Relaxed structures: YScCu2O4

Films of YScCu2O4 with (11-20) faces were cut to different thicknesses. Each has the bulk's composition, and bare surfaces. The in-plane lattice was held at the bulk's, and all atoms relaxed.

YScCu2O4 (P-3m1), relaxed in HSE06:
{"group": "P-3m1", "cell": {"a": 3.38, "c": 11.383}, "sites": [["Cu", "2d", "1/3", "2/3", 0.7434], ["O", "2d", "1/3", "2/3", 0.5833], ["O", "2d", "1/3", "2/3", 0.9038], ["Sc", "1b", 0, 0, 0.5], ["Y", "1a", 0, 0, 0]]}

YScCu2O4 (P-3m1), relaxed in r2SCAN+rVV10:
{"group": "P-3m1", "cell": {"a": 3.368, "c": 11.334}, "sites": [["Cu", "2d", "1/3", "2/3", 0.743], ["O", "2d", "1/3", "2/3", 0.5836], ["O", "2d", "1/3", "2/3", 0.9029], ["Sc", "1b", 0, 0, 0.5], ["Y", "1a", 0, 0, 0]]}

The (11-20) surface of YScCu2O4 (P-3m1), 5.0 Å film, relaxed in HSE06:
24
Lattice="11.3832 0 0 0 5.8549 0 0 0 16.3661" pbc="T T F"
O 1.109 1.109 6.532
Y 0 2.927 6.517
O 10.274 4.746 6.532
Cu 2.921 1.153 6.594
O 4.739 1.18 6.646
O 6.644 4.675 6.646
Cu 8.463 4.702 6.594
Sc 5.692 2.927 6.731
Y 0 0 8.183
Sc 5.692 0 8.183
O 6.724 1.972 8.183
O 10.342 2.01 8.183
Cu 8.532 2.108 8.183
Cu 2.852 3.747 8.183
O 1.042 3.845 8.183
O 4.659 3.883 8.183
Sc 5.692 2.927 9.635
O 4.739 1.18 9.72
O 6.644 4.675 9.72
O 1.109 1.109 9.834
Cu 2.921 1.153 9.772
Y 0 2.927 9.849
Cu 8.463 4.702 9.772
O 10.274 4.746 9.834

The (11-20) surface of YScCu2O4 (P-3m1), 5.0 Å film, relaxed in PBEsol:
24
Lattice="11.2714 0 0 0 5.8303 0 0 0 16.3661" pbc="T T F"
O 1.101 1.089 6.543
Y 0 2.915 6.519
O 10.17 4.742 6.543
Cu 2.888 1.206 6.722
O 4.688 1.157 6.659
Sc 5.636 2.915 6.73
Cu 8.384 4.624 6.722
O 6.583 4.673 6.659
Y 0 0 8.183
Sc 5.636 0 8.183
O 6.665 1.975 8.183
O 10.235 2.011 8.183
Cu 8.445 2.301 8.183
Cu 2.827 3.529 8.183
O 1.036 3.819 8.183
O 4.607 3.855 8.183
Cu 2.888 1.206 9.644
Sc 5.636 2.915 9.636
Cu 8.384 4.624 9.644
O 4.688 1.157 9.708
O 6.583 4.673 9.708
O 1.101 1.089 9.823
Y 0 2.915 9.847
O 10.17 4.742 9.823

The (11-20) surface of YScCu2O4 (P-3m1), 5.0 Å film, relaxed in r2SCAN:
24
Lattice="11.3481 0 0 0 5.8554 0 0 0 16.3661" pbc="T T F"
O 1.113 1.099 6.539
Y 0 2.928 6.505
O 10.235 4.756 6.539
Cu 2.909 1.199 6.686
O 4.717 1.169 6.657
Sc 5.674 2.928 6.723
O 6.631 4.686 6.657
Cu 8.439 4.657 6.686
Y 0 0 8.183
Sc 5.674 0 8.183
O 6.711 1.983 8.183
O 10.304 2.02 8.183
Cu 8.503 2.237 8.183
Cu 2.845 3.619 8.183
O 1.044 3.835 8.183
O 4.638 3.873 8.183
Sc 5.674 2.928 9.643
Cu 2.909 1.199 9.68
O 4.717 1.169 9.709
O 6.631 4.686 9.709
Cu 8.439 4.657 9.68
O 1.113 1.099 9.827
O 10.235 4.756 9.827
Y 0 2.928 9.861

The (11-20) surface of YScCu2O4 (P-3m1), 5.0 Å film, relaxed in r2SCAN+rVV10:
24
Lattice="11.3336 0 0 0 5.833 0 0 0 16.3661" pbc="T T F"
O 1.112 1.089 6.541
Y 0 2.917 6.503
O 10.221 4.744 6.541
Cu 2.905 1.19 6.701
O 4.71 1.16 6.659
Sc 5.667 2.917 6.722
Cu 8.429 4.643 6.701
O 6.624 4.673 6.659
Y 0 0 8.183
Sc 5.667 0 8.183
O 6.702 1.975 8.183
O 10.291 2.016 8.183
Cu 8.492 2.232 8.183
Cu 2.841 3.601 8.183
O 1.043 3.817 8.183
O 4.632 3.858 8.183
Sc 5.667 2.917 9.644
Cu 2.905 1.19 9.665
O 4.71 1.16 9.707
Cu 8.429 4.643 9.665
O 6.624 4.673 9.707
O 1.112 1.089 9.825
O 10.221 4.744 9.825
Y 0 2.917 9.863

The (11-20) surface of YScCu2O4 (P-3m1), 6.7 Å film, relaxed in HSE06:
32
Lattice="11.3832 0 0 0 5.8549 0 0 0 18.0491" pbc="T T F"
O 1.127 1.106 6.478
Y 0 2.927 6.541
O 10.256 4.749 6.478
Cu 2.933 1.144 6.551
O 4.749 1.195 6.614
O 6.635 4.66 6.614
Cu 8.451 4.711 6.551
Sc 5.692 2.927 6.957
Y 0 0 8.006
Sc 5.692 0 7.958
O 10.336 1.982 8.139
O 1.047 3.873 8.139
O 6.706 1.91 8.307
Cu 8.522 1.972 8.251
Cu 2.861 3.883 8.251
O 4.677 3.945 8.307
O 4.677 1.017 9.742
O 6.706 4.838 9.742
Cu 2.861 0.956 9.798
Cu 8.522 4.899 9.798
O 1.047 0.946 9.91
O 10.336 4.909 9.91
Y 0 2.927 10.044
Sc 5.692 2.927 10.091
Sc 5.692 0 11.092
O 6.635 1.733 11.435
O 4.749 4.122 11.435
Y 0 0 11.508
Cu 8.451 1.784 11.498
Cu 2.933 4.071 11.498
O 10.256 1.822 11.571
O 1.127 4.033 11.571

The (11-20) surface of YScCu2O4 (P-3m1), 6.7 Å film, relaxed in PBEsol:
32
Lattice="11.2714 0 0 0 5.8303 0 0 0 18.0491" pbc="T T F"
O 1.123 1.092 6.501
Y 0 2.915 6.539
O 10.149 4.739 6.501
O 4.699 1.181 6.623
O 6.573 4.649 6.623
Cu 2.902 1.16 6.697
Cu 8.37 4.67 6.697
Sc 5.636 2.915 6.965
Y 0 0 8.026
Sc 5.636 0 7.971
O 10.234 1.982 8.142
O 1.038 3.848 8.142
O 6.642 1.907 8.325
Cu 8.439 1.997 8.321
Cu 2.832 3.833 8.321
O 4.63 3.923 8.325
Cu 2.832 0.918 9.728
O 4.63 1.008 9.724
O 6.642 4.822 9.724
Cu 8.439 4.912 9.728
O 1.038 0.933 9.907
O 10.234 4.898 9.907
Y 0 2.915 10.023
Sc 5.636 2.915 10.078
Sc 5.636 0 11.084
O 6.573 1.734 11.426
Cu 8.37 1.755 11.352
Cu 2.902 4.075 11.352
O 4.699 4.096 11.426
Y 0 0 11.51
O 10.149 1.824 11.548
O 1.123 4.007 11.548

The (11-20) surface of YScCu2O4 (P-3m1), 6.7 Å film, relaxed in r2SCAN:
32
Lattice="11.3481 0 0 0 5.8554 0 0 0 18.0491" pbc="T T F"
O 1.132 1.099 6.491
Y 0 2.928 6.52
O 10.216 4.757 6.491
Cu 2.922 1.159 6.649
O 4.726 1.187 6.623
O 6.622 4.669 6.623
Cu 8.427 4.697 6.649
Sc 5.674 2.928 6.948
Y 0 0 8.021
Sc 5.674 0 7.973
O 10.3 1.991 8.135
O 1.048 3.865 8.135
O 6.689 1.919 8.315
Cu 8.495 1.998 8.287
Cu 2.853 3.857 8.287
O 4.66 3.936 8.315
O 4.66 1.008 9.734
O 6.689 4.847 9.734
Cu 2.853 0.93 9.762
Cu 8.495 4.926 9.762
O 1.048 0.937 9.914
O 10.3 4.918 9.914
Y 0 2.928 10.029
Sc 5.674 2.928 10.077
Sc 5.674 0 11.101
O 6.622 1.741 11.426
Cu 8.427 1.769 11.401
Cu 2.922 4.086 11.401
O 4.726 4.114 11.426
Y 0 0 11.529
O 10.216 1.829 11.558
O 1.132 4.026 11.558

The (11-20) surface of YScCu2O4 (P-3m1), 6.7 Å film, relaxed in r2SCAN+rVV10:
32
Lattice="11.3336 0 0 0 5.833 0 0 0 18.0491" pbc="T T F"
O 1.131 1.09 6.498
Y 0 2.917 6.517
O 10.202 4.743 6.498
O 4.719 1.178 6.629
O 6.615 4.655 6.629
Cu 2.917 1.149 6.673
Cu 8.417 4.684 6.673
Sc 5.667 2.917 6.946
Y 0 0 8.029
Sc 5.667 0 7.983
O 10.286 1.987 8.135
O 1.048 3.846 8.135
O 6.68 1.915 8.319
Cu 8.485 1.994 8.299
Cu 2.849 3.839 8.299
O 4.654 3.919 8.319
O 4.654 1.002 9.73
O 6.68 4.831 9.73
Cu 2.849 0.923 9.75
Cu 8.485 4.91 9.75
O 1.048 0.93 9.914
O 10.286 4.903 9.914
Y 0 2.917 10.02
Sc 5.667 2.917 10.066
Sc 5.667 0 11.104
O 6.615 1.738 11.42
Cu 8.417 1.768 11.376
Cu 2.917 4.065 11.376
O 4.719 4.095 11.42
Y 0 0 11.532
O 10.202 1.827 11.551
O 1.131 4.006 11.551

The (11-20) surface of YScCu2O4 (P-3m1), 8.4 Å film, relaxed in HSE06:
40
Lattice="11.3832 0 0 0 5.8549 0 0 0 19.7322" pbc="T T F"
O 1.126 1.11 6.451
Y 0 2.927 6.453
O 10.257 4.745 6.451
Cu 2.93 1.141 6.582
Cu 8.453 4.714 6.582
O 4.739 1.178 6.71
O 6.644 4.677 6.71
Sc 5.692 2.927 6.876
Y 0 0 8.019
O 10.332 1.993 8.071
O 1.051 3.862 8.071
Sc 5.692 0 8.156
Cu 8.523 2.022 8.199
Cu 2.86 3.833 8.199
O 6.71 1.956 8.286
O 4.673 3.899 8.286
O 1.048 0.957 9.866
Cu 2.883 0.988 9.866
O 4.723 0.988 9.866
Y 0 2.927 9.866
Sc 5.692 2.927 9.866
O 6.661 4.866 9.866
Cu 8.5 4.867 9.866
O 10.335 4.898 9.866
O 6.71 1.956 11.446
O 4.673 3.899 11.446
Cu 8.523 2.022 11.533
Cu 2.86 3.833 11.533
Sc 5.692 0 11.576
Y 0 0 11.713
O 10.332 1.993 11.662
O 1.051 3.862 11.662
Sc 5.692 2.927 12.856
O 4.739 1.178 13.022
O 6.644 4.677 13.022
Cu 2.93 1.141 13.15
Cu 8.453 4.714 13.15
O 1.126 1.11 13.281
Y 0 2.927 13.279
O 10.257 4.745 13.281

The (11-20) surface of YScCu2O4 (P-3m1), 8.4 Å film, relaxed in PBEsol:
40
Lattice="11.2714 0 0 0 5.8303 0 0 0 19.7322" pbc="T T F"
O 1.12 1.094 6.476
Y 0 2.915 6.458
O 10.152 4.736 6.476
Cu 2.895 1.194 6.714
O 4.688 1.158 6.732
Cu 8.377 4.636 6.714
O 6.583 4.672 6.732
Sc 5.636 2.915 6.883
Y 0 0 8.036
O 10.228 1.991 8.076
O 1.043 3.839 8.076
Sc 5.636 0 8.168
Cu 8.44 2.153 8.247
Cu 2.831 3.677 8.247
O 6.65 1.949 8.294
O 4.622 3.881 8.294
O 1.039 0.949 9.866
O 4.673 0.989 9.866
Cu 2.854 1.077 9.866
Y 0 2.915 9.866
Sc 5.636 2.915 9.866
O 6.598 4.841 9.866
Cu 8.417 4.753 9.866
O 10.232 4.882 9.866
O 6.65 1.949 11.438
O 4.622 3.881 11.438
Cu 8.44 2.153 11.485
Cu 2.831 3.677 11.485
Sc 5.636 0 11.565
Y 0 0 11.696
O 10.228 1.991 11.656
O 1.043 3.839 11.656
Sc 5.636 2.915 12.849
Cu 2.895 1.194 13.018
O 4.688 1.158 13
Cu 8.377 4.636 13.018
O 6.583 4.672 13
O 1.12 1.094 13.256
Y 0 2.915 13.274
O 10.152 4.736 13.256

The (11-20) surface of YScCu2O4 (P-3m1), 8.4 Å film, relaxed in r2SCAN:
40
Lattice="11.3481 0 0 0 5.8554 0 0 0 19.7322" pbc="T T F"
Y 0 2.928 6.435
O 1.131 1.103 6.46
O 10.217 4.753 6.46
Cu 2.917 1.174 6.665
O 4.717 1.168 6.724
O 6.631 4.687 6.724
Cu 8.431 4.681 6.665
Sc 5.674 2.928 6.868
Y 0 0 8.025
O 10.296 2 8.066
O 1.052 3.856 8.066
Sc 5.674 0 8.162
Cu 8.497 2.089 8.215
Cu 2.851 3.766 8.215
O 6.696 1.959 8.288
O 4.653 3.897 8.288
O 1.05 0.954 9.866
Cu 2.875 1.028 9.866
O 4.703 0.991 9.866
Y 0 2.928 9.866
Sc 5.674 2.928 9.866
Cu 8.473 4.827 9.866
O 6.645 4.864 9.866
O 10.298 4.902 9.866
O 6.696 1.959 11.444
O 4.653 3.897 11.444
Cu 8.497 2.089 11.517
Cu 2.851 3.766 11.517
Sc 5.674 0 11.57
Y 0 0 11.707
O 10.296 2 11.666
O 1.052 3.856 11.666
Sc 5.674 2.928 12.864
O 4.717 1.168 13.008
O 6.631 4.687 13.008
Cu 2.917 1.174 13.067
Cu 8.431 4.681 13.067
O 1.131 1.103 13.272
Y 0 2.928 13.298
O 10.217 4.753 13.272

The (11-20) surface of YScCu2O4 (P-3m1), 8.4 Å film, relaxed in r2SCAN+rVV10:
40
Lattice="11.3336 0 0 0 5.833 0 0 0 19.7322" pbc="T T F"
Y 0 2.917 6.436
O 1.13 1.094 6.467
O 10.204 4.739 6.467
Cu 2.912 1.165 6.688
O 4.709 1.161 6.732
O 6.625 4.672 6.732
Cu 8.422 4.668 6.688
Sc 5.667 2.917 6.871
Y 0 0 8.033
O 10.282 1.995 8.07
O 1.052 3.838 8.07
Sc 5.667 0 8.17
Cu 8.487 2.085 8.234
Cu 2.847 3.748 8.234
O 6.687 1.95 8.293
O 4.646 3.883 8.293
O 1.05 0.947 9.866
Cu 2.871 1.027 9.866
O 4.696 0.987 9.866
Y 0 2.917 9.866
Sc 5.667 2.917 9.866
O 6.638 4.846 9.866
Cu 8.462 4.806 9.866
O 10.284 4.886 9.866
O 6.687 1.95 11.44
O 4.646 3.883 11.44
Cu 8.487 2.085 11.499
Cu 2.847 3.748 11.499
Sc 5.667 0 11.562
Y 0 0 11.699
O 10.282 1.995 11.662
O 1.052 3.838 11.662
Sc 5.667 2.917 12.861
Cu 2.912 1.165 13.044
O 4.709 1.161 13
O 6.625 4.672 13
Cu 8.422 4.668 13.044
O 1.13 1.094 13.265
Y 0 2.917 13.296
O 10.204 4.739 13.265
